Relaxed structures: MnAlGe

Films of MnAlGe with (100) faces were cut to different thicknesses. Each has the bulk's composition, and bare surfaces. The in-plane lattice was held at the bulk's, and all atoms relaxed.

The (100) surface of MnAlGe (P4/nmm), 5.8 Å film, spin-polarized, relaxed in PBEsol (Quantum ESPRESSO):
9
Lattice="3.847 0 0 0 5.8351 0 0 0 16.847" pbc="T T F"
Ge 0 1.518 6.352
Al 0 4.114 6.447
Mn 1.924 0.045 6.63
Mn 0 0.023 8.423
Al 1.924 1.786 8.423
Ge 1.924 4.227 8.423
Mn 1.924 0.045 10.217
Al 0 4.114 10.4
Ge 0 1.518 10.495

The (100) surface of MnAlGe (P4/nmm), 7.7 Å film, spin-polarized, relaxed in PBEsol (Quantum ESPRESSO):
12
Lattice="3.847 0 0 0 5.8351 0 0 0 18.7704" pbc="T T F"
Ge 0 1.452 6.343
Al 0 4.063 6.449
Mn 1.924 5.808 6.584
Al 1.924 1.738 8.34
Ge 1.924 4.198 8.421
Mn 0 5.818 8.497
Mn 1.924 0.017 10.274
Ge 0 1.637 10.349
Al 0 4.097 10.431
Mn 0 0.027 12.186
Al 1.924 1.772 12.322
Ge 1.924 4.383 12.427

The (100) surface of MnAlGe (P4/nmm), 9.6 Å film, spin-polarized, relaxed in PBEsol (Quantum ESPRESSO):
15
Lattice="3.847 0 0 0 5.8351 0 0 0 20.6939" pbc="T T F"
Ge 0 1.489 6.351
Al 0 4.114 6.42
Mn 1.924 0.018 6.597
Al 1.924 1.76 8.362
Ge 1.924 4.237 8.411
Mn 0 0.015 8.503
Mn 1.924 0.036 10.347
Ge 0 1.641 10.347
Al 0 4.116 10.347
Mn 0 0.015 12.191
Al 1.924 1.76 12.332
Ge 1.924 4.237 12.283
Mn 1.924 0.018 14.097
Ge 0 1.489 14.343
Al 0 4.114 14.274
